Crystal record: NaBa3P (P63/mmc)

This crystal was built from NaBa3N (P63/mmc) by replacing N by P.

How was it computed?
Structure relaxed by r2SCAN in the program VASP. Relaxed separately: PBEsol (VASP) and the machine-learned potential PET-OMat-S.

Computing times, on virtual CPUs of a shared Intel Xeon server
Method | k-points | One run
r2SCAN (VASP) | 4×4×5 | not given
r2SCAN (GPAW) | 4×4×5 | 24 min on 8 CPUs
PBEsol (VASP) | 4×4×5 | not given
PET-OMat-S | n/a | under 1 s on 1 CPU
One run is the wall time to compute the 10-atom cell from scratch, at fixed geometry with those k-points, plus any analysis of its bands, orbitals and charges, which differs between methods.

The formation energy's elemental references include orthorhombic P. The density of states is a broadened average over interpolated bands, and can be 20% or more from the value at the Fermi level itself.

What does the calculation predict?
Property | Method and value
Formation energy (eV/atom) | r2SCAN gives −0.583, PBEsol gives −0.475, PET-OMat-S gives −0.470
Volume per atom (Å³) | r2SCAN gives 54.95, PBEsol gives 51.22, PET-OMat-S gives 55.12
Bulk modulus (GPa) | PET-OMat-S gives 10
Density of states within 0.4 eV of E_F (states/eV per atom) | r2SCAN gives 0.94, PBEsol gives 1.11

It has no band gap in r2SCAN, and the states at the Fermi level are mainly Ba d and Ba p.

What is known of its stability?
At 0 K, PET-OMat-S finds no imaginary vibration in a supercell of 80 atoms.

Where are the atoms?
The crystal is hexagonal (P63/mmc). Its primitive cell in JSON:
{"lattice_angstrom": [[8.9652, 0.0, 0.0], [-4.4826, 7.7641, 0.0], [0.0, 0.0, 7.8948]], "species": ["P", "P", "Na", "Na", "Ba", "Ba", "Ba", "Ba", "Ba", "Ba"], "fractional": [[0.0, 0.0, 0.0], [0.0, 0.0, 0.5], [0.3333, 0.6667, 0.25], [0.6667, 0.3333, 0.75], [0.6889, 0.8444, 0.75], [0.8444, 0.1556, 0.25], [0.1556, 0.3111, 0.75], [0.8444, 0.6889, 0.25], [0.3111, 0.1556, 0.25], [0.1556, 0.8444, 0.75]]}